Crystal record: Sc4Mn2Ni2Ge3 (Cmcm)

The starting structure is that of Ca4Ni4Ge3 (Cmcm), with the Ni on one of its sites replaced by Mn, and Ca replaced by Sc.

Method
VASP relaxed the atoms and the lattice in PBE, with PBE PAW potentials (Sc_sv, Mn_pv, Ni_pv, Ge_d), a 520 eV cutoff, Gaussian smearing of 0.1 eV and 7×7×2 k-points along the computed cell's own vectors. The spins are collinear and spin–orbit coupling is left out, so no moment has an orbital part. An atom's moment is the part within a sphere round it, so the atoms' moments needn't add up to the cell's. In a test, such moments on V to Ni lay typically 0.2 to 0.4 μB from measured ordered moments. In a test, a search of spin orders like the one below ended with antiparallel spins for three in four known antiferromagnets, and with parallel ones for seven in eight ferromagnets.

Computing times, on virtual CPUs of a shared Intel Xeon server
Method | k-points | Work | Runs | Total CPU time
PBE (VASP) | 7×7×2 | 1 cell of 22 atoms, relaxed | 7 | 17 h
A total includes any relaxation, mostly from another method's geometry, and further runs for band edges, spin states, other properties or references, whose cells and meshes can differ.

The PBE formation energy is against the pure elements, each relaxed by the same method, and has no fitted corrections. In a test on known compounds, such values lay typically 0.05 eV per atom from measured enthalpies, and over 0.18 in one case of ten. It doesn't show whether the crystal is stable against other compounds.

Structure
The crystal is orthorhombic (Cmcm). Its 22-atom cell in POSCAR format:
Sc4Mn2Ni2Ge3
1.0
2.0522 -4.9177 0
2.0522 4.9177 0
0 0 18.5082
Sc Mn Ni Ge
8 4 4 6
Direct
0.2472 0.7528 0.25
0.7528 0.2472 0.75
0.5232 0.4768 0.3535
0.4768 0.5232 0.6465
0.5232 0.4768 0.1465
0.4768 0.5232 0.8535
0 0 0.5
0 0 0
0.8181 0.1819 0.36
0.1819 0.8181 0.64
0.8181 0.1819 0.14
0.1819 0.8181 0.86
0.6817 0.3183 0.4767
0.3183 0.6817 0.5233
0.6817 0.3183 0.0233
0.3183 0.6817 0.9767
0.9572 0.0428 0.25
0.0428 0.9572 0.75
0.2162 0.7838 0.4038
0.7838 0.2162 0.5962
0.2162 0.7838 0.0962
0.7838 0.2162 0.9038

Spin moments in μB, in the same order of atoms:
PBE: −0.26 −0.26 −0.14 −0.14 −0.14 −0.14 −0.09 −0.09 2.76 2.76 2.76 2.76 0.05 0.05 0.05 0.05 −0.03 −0.03 −0.01 −0.01 −0.01 −0.01

Results
Net spin moment of the 22-atom cell: PBE gives 9.67 μB
Formation energy: PBE gives −0.455 eV/atom
Volume: PBE gives 16.98 Å³ per atom

In PBE the state given has parallel spins, and no gap or one of under 0.1 eV. Its spins started with sizes of 4 μB on Mn and 1.5 μB on Ni. The crystal was first relaxed from a start with parallel spins, and two other patterns of signs were then tried at that geometry. The first state is the one given. The nearest other had antiparallel spins that cancel, and lay 9 meV per atom of Mn above it. So small a difference leaves the true order open. The relaxation kept the symmetry of the atoms and their starting spins. Any distortions of under 0.02 Å were then averaged out.